Relaxed structures: CrN

A uniaxial stress strained CrN along [111]. Positive strain is tensile. The atoms and the rest of the lattice relaxed, so that the only stress is the imposed one.

CrN (Fm-3m), -1% uniaxial strain along [111], spin-polarized, not the ground state, relaxed in PBE (VASP):
{"group": "R-3m", "cell": {"a": 2.944, "c": 7.118}, "sites": [["Cr", "3a", 0, 0, 0], ["N", "3b", 0, 0, 0.5]]}

CrN (Fm-3m), -2% uniaxial strain along [111], spin-polarized, not the ground state, relaxed in PBE (VASP):
{"group": "R-3m", "cell": {"a": 2.951, "c": 7.046}, "sites": [["Cr", "3a", 0, 0, 0], ["N", "3b", 0, 0, 0.5]]}

CrN (Fm-3m), -3% uniaxial strain along [111], spin-polarized, not the ground state, relaxed in PBE (VASP):
{"group": "R-3m", "cell": {"a": 2.958, "c": 6.974}, "sites": [["Cr", "3a", 0, 0, 0], ["N", "3b", 0, 0, 0.5]]}

CrN (Fm-3m), -3% uniaxial strain along [111], other dimensions held, spin-polarized, not the ground state, relaxed in PBE (VASP):
{"group": "R-3m", "cell": {"a": 2.935, "c": 6.974}, "sites": [["Cr", "3a", 0, 0, 0], ["N", "3b", 0, 0, 0.5]]}
